Relaxed structures from a DFT study of GaN (P63mc) with S on 2.08% of the N sites (9.2×10²⁰ cm⁻³); periodic array of neutral dopants, at the undoped r2SCAN lattice

They can include metastable forms, forms that only their symmetry keeps from distorting, and reference structures, such as a clean host or a free molecule. Many lattices were held, and may come from another functional.

A doped cell (48 Ga, 47 N and 1 S atoms), relaxed in r2SCAN on the undoped crystal's lattice:
96
Lattice="0 0 10.3689 0 11.0292 0 -9.5516 5.5146 0" pbc="T T T"
Ga -4.771 4.593 0.001
Ga 0 7.358 0.001
Ga -4.78 10.108 0.001
S 0 1.838 1.935
N -1.616 4.642 1.949
N -6.315 7.35 1.949
N -3.184 7.353 1.939
N -1.621 10.066 1.949
N -7.936 10.157 1.949
N -6.368 12.867 1.939
N -3.236 12.865 1.949
N -7.931 15.581 1.949
N -4.766 4.59 1.954
N 0 7.364 1.954
N -4.785 10.105 1.954
Ga -3.181 3.675 2.598
Ga -4.732 6.421 2.595
Ga -1.603 6.478 2.595
Ga -6.371 9.189 2.598
Ga -3.217 9.16 2.595
Ga 0 9.194 2.598
Ga -4.82 11.935 2.595
Ga -7.949 11.993 2.595
Ga -6.335 14.674 2.595
Ga 0 3.957 2.695
Ga -7.716 6.293 2.695
Ga -1.835 11.808 2.695
N -3.182 3.675 4.545
N -4.768 6.431 4.545
N -1.593 6.442 4.545
N -6.369 9.19 4.545
N -3.191 9.186 4.545
N 0 9.193 4.545
N -4.784 11.945 4.545
N -7.958 11.957 4.545
N -6.361 14.7 4.545
N 0 3.708 4.595
N -7.932 6.418 4.595
N -1.619 11.933 4.595
Ga 0 1.838 5.172
Ga -4.776 4.596 5.189
Ga -1.617 4.615 5.206
Ga -6.338 7.365 5.206
Ga -3.184 7.353 5.196
Ga 0 7.353 5.189
Ga -7.935 10.13 5.206
Ga -4.776 10.11 5.189
Ga -1.596 10.079 5.206
Ga -6.368 12.867 5.196
Ga -3.213 12.879 5.206
Ga -7.955 15.593 5.206
N 0 1.838 7.135
N -4.776 4.595 7.139
N -1.608 4.608 7.142
N -6.349 7.361 7.142
N -3.184 7.353 7.142
N 0 7.353 7.139
N -7.943 10.123 7.142
N -4.776 10.11 7.139
N -1.594 10.09 7.142
N -6.368 12.867 7.142
N -3.203 12.876 7.142
N -7.957 15.604 7.142
Ga 0 3.709 7.722
Ga -7.932 6.418 7.722
Ga -1.62 11.932 7.722
Ga -6.358 3.671 7.782
Ga -3.189 3.679 7.787
Ga -4.766 6.428 7.782
Ga -1.592 6.445 7.782
Ga -6.363 9.194 7.787
Ga -3.193 9.186 7.782
Ga 0 9.185 7.787
Ga -4.785 11.943 7.782
Ga -7.96 11.959 7.782
N -6.36 3.675 9.73
N -3.178 3.673 9.739
N 0 3.713 9.676
N -7.928 6.415 9.676
N -4.771 6.428 9.73
N -1.589 6.441 9.73
N -6.374 9.187 9.739
N -3.192 9.19 9.73
N 0 9.198 9.739
N -4.781 11.942 9.73
N -1.624 11.93 9.676
N -7.962 11.956 9.73
Ga 0 1.838 10.037
Ga -7.951 4.59 10.359
Ga -1.592 4.606 10.359
Ga -6.359 7.348 10.359
Ga -3.184 7.353 10.358
Ga -7.959 10.12 10.359
Ga -1.601 10.105 10.359
Ga -6.368 12.867 10.358
Ga -3.193 12.863 10.359
